Relaxed structures: Ag2Cu2AlInGa2Se4Te4

Biaxial strain was applied to Ag2Cu2AlInGa2Se4Te4 in the (100) plane. Positive strain is tensile. Indices refer to the conventional cell of the ordered crystal (C2). The atoms and the rest of the lattice relaxed, so that the only stress is the imposed one.

Ag2Cu2AlInGa2Se4Te4 (C2), relaxed in r2SCAN (VASP):
{"group": "C2", "cell": {"a": 8.56, "b": 11.83, "c": 8.47, "beta": 90.66}, "sites": [["Ag", "2a", 0, 0, 0], ["Ag", "2b", 0, 0.4899, 0.5], ["Al", "2b", 0, 0.0011, 0.5], ["Cu", "4c", 0.2472, 0.2703, 0.7456], ["Ga", "4c", 0.2463, 0.7642, 0.7479], ["In", "2a", 0, 0.5001, 0], ["Se", "4c", 0.231, 0.8813, 0.5035], ["Se", "4c", 0.2473, 0.3706, 0.0018], ["Te", "4c", 0.0034, 0.1414, 0.7414], ["Te", "4c", 0.0093, 0.6443, 0.2572]]}

Ag2Cu2AlInGa2Se4Te4 (C2), -1% biaxial strain in the (100) plane, relaxed in r2SCAN (VASP):
{"group": "C2", "cell": {"a": 8.63, "b": 11.714, "c": 8.386, "beta": 90.68}, "sites": [["Ag", "2a", 0, 0.9978, 0], ["Ag", "2b", 0, 0.4873, 0.5], ["Al", "2b", 0, 0.0012, 0.5], ["Cu", "4c", 0.2466, 0.2701, 0.7455], ["Ga", "4c", 0.2457, 0.7635, 0.7473], ["In", "2a", 0, 0.4993, 0], ["Se", "4c", 0.2306, 0.8824, 0.5032], ["Se", "4c", 0.2472, 0.3712, 0.0016], ["Te", "4c", 0.0029, 0.1425, 0.7421], ["Te", "4c", 0.0097, 0.6451, 0.2579]]}

Ag2Cu2AlInGa2Se4Te4 (C2), -1% biaxial strain in the (100) plane, relaxed in PBEsol (GPAW):
{"group": "C2", "cell": {"a": 8.542, "b": 11.686, "c": 8.312, "beta": 90.44}, "sites": [["Ag", "2a", 0, 0.9984, 0], ["Ag", "2b", 0, 0.4897, 0.5], ["Al", "2b", 0, 0.0006, 0.5], ["Cu", "4c", 0.2473, 0.2704, 0.744], ["Ga", "4c", 0.2469, 0.7625, 0.7489], ["In", "2a", 0, 0.4992, 0], ["Se", "4c", 0.2349, 0.8821, 0.5016], ["Se", "4c", 0.2499, 0.3721, 0.9975], ["Te", "4c", 0.0063, 0.1418, 0.7445], ["Te", "4c", 0.0112, 0.6447, 0.259]]}

Ag2Cu2AlInGa2Se4Te4 (C2), +1% biaxial strain in the (100) plane, relaxed in r2SCAN (VASP):
{"group": "C2", "cell": {"a": 8.493, "b": 11.95, "c": 8.555, "beta": 90.67}, "sites": [["Ag", "2a", 0, 0.0012, 0], ["Ag", "2b", 0, 0.4928, 0.5], ["Al", "2b", 0, 0.0009, 0.5], ["Cu", "4c", 0.2471, 0.2701, 0.7447], ["Ga", "4c", 0.2471, 0.765, 0.7486], ["In", "2a", 0, 0.5012, 0], ["Se", "4c", 0.2317, 0.8806, 0.5043], ["Se", "4c", 0.2469, 0.3698, 0.0016], ["Te", "4c", 0.0037, 0.1401, 0.741], ["Te", "4c", 0.009, 0.644, 0.2566]]}

Ag2Cu2AlInGa2Se4Te4 (C2), +1% biaxial strain in the (100) plane, relaxed in PBEsol (GPAW):
{"group": "C2", "cell": {"a": 8.397, "b": 11.922, "c": 8.48, "beta": 90.41}, "sites": [["Ag", "2a", 0, 0.0016, 0], ["Ag", "2b", 0, 0.4944, 0.5], ["Al", "2b", 0, 0.0008, 0.5], ["Cu", "4c", 0.2476, 0.271, 0.7451], ["Ga", "4c", 0.2479, 0.7643, 0.7488], ["In", "2a", 0, 0.5013, 0], ["Se", "4c", 0.2358, 0.8801, 0.5011], ["Se", "4c", 0.2498, 0.3706, 0.9982], ["Te", "4c", 0.007, 0.1393, 0.7437], ["Te", "4c", 0.0109, 0.6433, 0.2581]]}

Ag2Cu2AlInGa2Se4Te4 (C2), +2% biaxial strain in the (100) plane, relaxed in r2SCAN (VASP):
{"group": "C2", "cell": {"a": 8.431, "b": 12.069, "c": 8.64, "beta": 90.67}, "sites": [["Ag", "2a", 0, 0.0027, 0], ["Ag", "2b", 0, 0.4956, 0.5], ["Al", "2b", 0, 0.0008, 0.5], ["Cu", "4c", 0.2469, 0.2701, 0.7443], ["Ga", "4c", 0.2475, 0.7655, 0.7485], ["In", "2a", 0, 0.5018, 0], ["Se", "4c", 0.2324, 0.88, 0.5047], ["Se", "4c", 0.2469, 0.3691, 0.0023], ["Te", "4c", 0.0038, 0.1389, 0.7404], ["Te", "4c", 0.009, 0.6435, 0.2558]]}

Ag2Cu2AlInGa2Se4Te4 (C2), +2% biaxial strain in the (100) plane, relaxed in PBEsol (GPAW):
{"group": "C2", "cell": {"a": 8.331, "b": 12.04, "c": 8.564, "beta": 90.39}, "sites": [["Ag", "2a", 0, 0.0029, 0], ["Ag", "2b", 0, 0.4969, 0.5], ["Al", "2b", 0, 0.0007, 0.5], ["Cu", "4c", 0.2476, 0.2712, 0.7455], ["Ga", "4c", 0.2485, 0.7649, 0.7488], ["In", "2a", 0, 0.5021, 0], ["Se", "4c", 0.2365, 0.8793, 0.5009], ["Se", "4c", 0.2498, 0.37, 0.9986], ["Te", "4c", 0.0072, 0.1381, 0.7433], ["Te", "4c", 0.0107, 0.6428, 0.2575]]}

Ag2Cu2AlInGa2Se4Te4 (C2), +2% biaxial strain in the (100) plane, other dimensions held, relaxed in r2SCAN (VASP):
{"group": "C2", "cell": {"a": 8.56, "b": 12.069, "c": 8.64, "beta": 90.68}, "sites": [["Ag", "2a", 0, 0.0016, 0], ["Ag", "2b", 0, 0.4944, 0.5], ["Al", "2b", 0, 0.0007, 0.5], ["Cu", "4c", 0.2475, 0.2691, 0.7449], ["Ga", "4c", 0.2471, 0.7651, 0.7481], ["In", "2a", 0, 0.5009, 0], ["Se", "4c", 0.2316, 0.8808, 0.5045], ["Se", "4c", 0.2465, 0.3698, 0.0028], ["Te", "4c", 0.0033, 0.1399, 0.7404], ["Te", "4c", 0.0084, 0.644, 0.2556]]}

Ag2Cu2AlInGa2Se4Te4 (C2), +2% biaxial strain in the (100) plane, other dimensions held, relaxed in PBEsol (GPAW):
{"group": "C2", "cell": {"a": 8.467, "b": 12.04, "c": 8.564, "beta": 90.43}, "sites": [["Ag", "2a", 0, 0.0018, 0], ["Ag", "2b", 0, 0.4957, 0.5], ["Al", "2b", 0, 0.0006, 0.5], ["Cu", "4c", 0.2481, 0.2698, 0.7457], ["Ga", "4c", 0.2481, 0.7646, 0.7485], ["In", "2a", 0, 0.5012, 0], ["Se", "4c", 0.2358, 0.8802, 0.5009], ["Se", "4c", 0.2495, 0.3707, 0.9988], ["Te", "4c", 0.0066, 0.1391, 0.7434], ["Te", "4c", 0.0101, 0.6433, 0.2575]]}
